Relaxed structures: ZrNbMoIr

In ZrNbMoIr, every Ir atom was replaced by Cu, Ru or Pd. Each began in the structure of ZrNbMoIr, and the atoms and the lattice relaxed within its symmetry.

ZrNbMoIr (F-43m), relaxed in LDA (GPAW):
{"group": "F-43m", "cell": {"a": 6.384}, "sites": [["Ir", "4d", 0.25, 0.25, 0.75], ["Mo", "4c", 0.25, 0.25, 0.25], ["Nb", "4b", 0, 0, 0.5], ["Zr", "4a", 0, 0, 0]]}

ZrNbMoIr (F-43m), relaxed in TM (VASP):
{"group": "F-43m", "cell": {"a": 6.465}, "sites": [["Ir", "4d", 0.25, 0.25, 0.75], ["Mo", "4c", 0.25, 0.25, 0.25], ["Nb", "4b", 0, 0, 0.5], ["Zr", "4a", 0, 0, 0]]}

ZrNbMoIr (F-43m), relaxed in SCAN (VASP):
{"group": "F-43m", "cell": {"a": 6.458}, "sites": [["Ir", "4d", 0.25, 0.25, 0.75], ["Mo", "4c", 0.25, 0.25, 0.25], ["Nb", "4b", 0, 0, 0.5], ["Zr", "4a", 0, 0, 0]]}

ZrNbMoCu (F-43m), relaxed in PBEsol (our DFT code):
{"group": "F-43m", "cell": {"a": 6.415}, "sites": [["Cu", "4d", 0.25, 0.25, 0.75], ["Mo", "4c", 0.25, 0.25, 0.25], ["Nb", "4b", 0, 0, 0.5], ["Zr", "4a", 0, 0, 0]]}

ZrNbMoCu (F-43m), relaxed in LDA (GPAW):
{"group": "F-43m", "cell": {"a": 6.356}, "sites": [["Cu", "4d", 0.25, 0.25, 0.75], ["Mo", "4c", 0.25, 0.25, 0.25], ["Nb", "4b", 0, 0, 0.5], ["Zr", "4a", 0, 0, 0]]}

ZrNbMoCu (F-43m), relaxed in TM (VASP):
{"group": "F-43m", "cell": {"a": 6.447}, "sites": [["Cu", "4d", 0.25, 0.25, 0.75], ["Mo", "4c", 0.25, 0.25, 0.25], ["Nb", "4b", 0, 0, 0.5], ["Zr", "4a", 0, 0, 0]]}

ZrNbMoCu (F-43m), relaxed in SCAN (VASP):
{"group": "F-43m", "cell": {"a": 6.453}, "sites": [["Cu", "4d", 0.25, 0.25, 0.75], ["Mo", "4c", 0.25, 0.25, 0.25], ["Nb", "4b", 0, 0, 0.5], ["Zr", "4a", 0, 0, 0]]}

ZrNbMoCu (F-43m), relaxed in HSE06 (our DFT code):
{"group": "F-43m", "cell": {"a": 6.462}, "sites": [["Cu", "4d", 0.25, 0.25, 0.75], ["Mo", "4c", 0.25, 0.25, 0.25], ["Nb", "4b", 0, 0, 0.5], ["Zr", "4a", 0, 0, 0]]}

ZrNbMoCu (F-43m), relaxed in optB88-vdW (CP2K):
{"group": "F-43m", "cell": {"a": 6.495}, "sites": [["Cu", "4d", 0.25, 0.25, 0.75], ["Mo", "4c", 0.25, 0.25, 0.25], ["Nb", "4b", 0, 0, 0.5], ["Zr", "4a", 0, 0, 0]]}

ZrNbMoRu (F-43m), relaxed in PBEsol (our DFT code):
{"group": "F-43m", "cell": {"a": 6.415}, "sites": [["Mo", "4c", 0.25, 0.25, 0.25], ["Nb", "4b", 0, 0, 0.5], ["Ru", "4d", 0.25, 0.25, 0.75], ["Zr", "4a", 0, 0, 0]]}

ZrNbMoRu (F-43m), relaxed in LDA (GPAW):
{"group": "F-43m", "cell": {"a": 6.359}, "sites": [["Mo", "4c", 0.25, 0.25, 0.25], ["Nb", "4b", 0, 0, 0.5], ["Ru", "4d", 0.25, 0.25, 0.75], ["Zr", "4a", 0, 0, 0]]}

ZrNbMoRu (F-43m), relaxed in TM (VASP):
{"group": "F-43m", "cell": {"a": 6.452}, "sites": [["Mo", "4c", 0.25, 0.25, 0.25], ["Nb", "4b", 0, 0, 0.5], ["Ru", "4d", 0.25, 0.25, 0.75], ["Zr", "4a", 0, 0, 0]]}

ZrNbMoRu (F-43m), relaxed in SCAN (VASP):
{"group": "F-43m", "cell": {"a": 6.454}, "sites": [["Mo", "4c", 0.25, 0.25, 0.25], ["Nb", "4b", 0, 0, 0.5], ["Ru", "4d", 0.25, 0.25, 0.75], ["Zr", "4a", 0, 0, 0]]}

ZrNbMoRu (F-43m), relaxed in HSE06 (our DFT code):
{"group": "F-43m", "cell": {"a": 6.435}, "sites": [["Mo", "4c", 0.25, 0.25, 0.25], ["Nb", "4b", 0, 0, 0.5], ["Ru", "4d", 0.25, 0.25, 0.75], ["Zr", "4a", 0, 0, 0]]}

ZrNbMoRu (F-43m), relaxed in optB88-vdW (CP2K):
{"group": "F-43m", "cell": {"a": 6.482}, "sites": [["Mo", "4c", 0.25, 0.25, 0.25], ["Nb", "4b", 0, 0, 0.5], ["Ru", "4d", 0.25, 0.25, 0.75], ["Zr", "4a", 0, 0, 0]]}

ZrNbMoPd (F-43m), relaxed in PBEsol (our DFT code):
{"group": "F-43m", "cell": {"a": 6.482}, "sites": [["Mo", "4c", 0.25, 0.25, 0.25], ["Nb", "4b", 0, 0, 0.5], ["Pd", "4d", 0.25, 0.25, 0.75], ["Zr", "4a", 0, 0, 0]]}

ZrNbMoPd (F-43m), relaxed in LDA (GPAW):
{"group": "F-43m", "cell": {"a": 6.425}, "sites": [["Mo", "4c", 0.25, 0.25, 0.25], ["Nb", "4b", 0, 0, 0.5], ["Pd", "4d", 0.25, 0.25, 0.75], ["Zr", "4a", 0, 0, 0]]}

ZrNbMoPd (F-43m), relaxed in TM (VASP):
{"group": "F-43m", "cell": {"a": 6.516}, "sites": [["Mo", "4c", 0.25, 0.25, 0.25], ["Nb", "4b", 0, 0, 0.5], ["Pd", "4d", 0.25, 0.25, 0.75], ["Zr", "4a", 0, 0, 0]]}

ZrNbMoPd (F-43m), relaxed in SCAN (VASP):
{"group": "F-43m", "cell": {"a": 6.518}, "sites": [["Mo", "4c", 0.25, 0.25, 0.25], ["Nb", "4b", 0, 0, 0.5], ["Pd", "4d", 0.25, 0.25, 0.75], ["Zr", "4a", 0, 0, 0]]}

ZrNbMoPd (F-43m), relaxed in HSE06 (our DFT code):
{"group": "F-43m", "cell": {"a": 6.514}, "sites": [["Mo", "4c", 0.25, 0.25, 0.25], ["Nb", "4b", 0, 0, 0.5], ["Pd", "4d", 0.25, 0.25, 0.75], ["Zr", "4a", 0, 0, 0]]}

ZrNbMoPd (F-43m), relaxed in optB88-vdW (CP2K):
{"group": "F-43m", "cell": {"a": 6.555}, "sites": [["Mo", "4c", 0.25, 0.25, 0.25], ["Nb", "4b", 0, 0, 0.5], ["Pd", "4d", 0.25, 0.25, 0.75], ["Zr", "4a", 0, 0, 0]]}

ZrNbMoCu (F-43m), held on the lattice of ZrNbMoIr, relaxed in r2SCAN (our DFT code):
{"group": "F-43m", "cell": {"a": 6.487}, "sites": [["Cu", "4d", 0.25, 0.25, 0.75], ["Mo", "4c", 0.25, 0.25, 0.25], ["Nb", "4b", 0, 0, 0.5], ["Zr", "4a", 0, 0, 0]]}

ZrNbMoCu (F-43m), held on the lattice of ZrNbMoIr, relaxed in PBEsol (our DFT code):
{"group": "F-43m", "cell": {"a": 6.437}, "sites": [["Cu", "4d", 0.25, 0.25, 0.75], ["Mo", "4c", 0.25, 0.25, 0.25], ["Nb", "4b", 0, 0, 0.5], ["Zr", "4a", 0, 0, 0]]}

ZrNbMoCu (F-43m), held on the lattice of ZrNbMoIr, relaxed in LDA (GPAW):
{"group": "F-43m", "cell": {"a": 6.384}, "sites": [["Cu", "4d", 0.25, 0.25, 0.75], ["Mo", "4c", 0.25, 0.25, 0.25], ["Nb", "4b", 0, 0, 0.5], ["Zr", "4a", 0, 0, 0]]}

ZrNbMoCu (F-43m), held on the lattice of ZrNbMoIr, relaxed in TM (VASP):
{"group": "F-43m", "cell": {"a": 6.465}, "sites": [["Cu", "4d", 0.25, 0.25, 0.75], ["Mo", "4c", 0.25, 0.25, 0.25], ["Nb", "4b", 0, 0, 0.5], ["Zr", "4a", 0, 0, 0]]}

ZrNbMoCu (F-43m), held on the lattice of ZrNbMoIr, relaxed in SCAN (VASP):
{"group": "F-43m", "cell": {"a": 6.458}, "sites": [["Cu", "4d", 0.25, 0.25, 0.75], ["Mo", "4c", 0.25, 0.25, 0.25], ["Nb", "4b", 0, 0, 0.5], ["Zr", "4a", 0, 0, 0]]}

ZrNbMoCu (F-43m), held on the lattice of ZrNbMoIr, relaxed in HSE06 (our DFT code):
{"group": "F-43m", "cell": {"a": 6.459}, "sites": [["Cu", "4d", 0.25, 0.25, 0.75], ["Mo", "4c", 0.25, 0.25, 0.25], ["Nb", "4b", 0, 0, 0.5], ["Zr", "4a", 0, 0, 0]]}

ZrNbMoCu (F-43m), held on the lattice of ZrNbMoIr, relaxed in optB88-vdW (CP2K):
{"group": "F-43m", "cell": {"a": 6.504}, "sites": [["Cu", "4d", 0.25, 0.25, 0.75], ["Mo", "4c", 0.25, 0.25, 0.25], ["Nb", "4b", 0, 0, 0.5], ["Zr", "4a", 0, 0, 0]]}
